Trigonal Au3CuI4 from first principles

Au3CuI4 was built from Ag3CuCl4 (R-3m; itself made from AgCl by substitution) by replacing Cl by I, then replacing Ag by Au.

Method
The geometry is from PBE (420 eV cutoff) under symmetry constraints. Values from the machine-learned potential PET-OMat-S follow a separate relaxation.

Computing times, on virtual CPUs of a shared Intel Xeon (Granite Rapids) server
Method | k-points | One run
PBE | 10×10×10 | 3.7 min on 2 CPUs
PET-OMat-S | n/a | under 1 s on 1 CPU
One run is the wall time to compute the 8-atom cell from scratch, at fixed geometry with those k-points, plus any analysis of its bands, orbitals and charges, which differs between methods.

A machine-learned potential finds that this structure, once disturbed, distorts and gains at least 209 meV per atom. The density of states is a broadened average over interpolated bands, and can be 20% or more from the value at the Fermi level itself. The formation energy's elemental references include the I2 molecule.

Properties
Property | PBE | PET-OMat-S
Formation energy (eV/atom) | 0.065 | 0.039
Volume per atom (Å³) | 26.60 | 26.35
Density of states at E_F (states/eV per atom) | 0.45 | n/a

It has no band gap in PBE, and the states at the Fermi level are mainly I p and Au d.

Stability
At 0 K, PET-OMat-S finds it unstable, with imaginary vibration at the zone centre (down to 42i cm⁻¹). In PBE it is unstable against its elements.

Structure
Trigonal, R-3m (No. 166, hexagonal axes), with a = 4.202 Å, c = 41.751 Å
I 6c (0, 0, 0.3708), 6c (0, 0, 0.1239)
Cu 3a (0, 0, 0)
Au 6c (0, 0, 0.2508), 3b (0, 0, 1/2)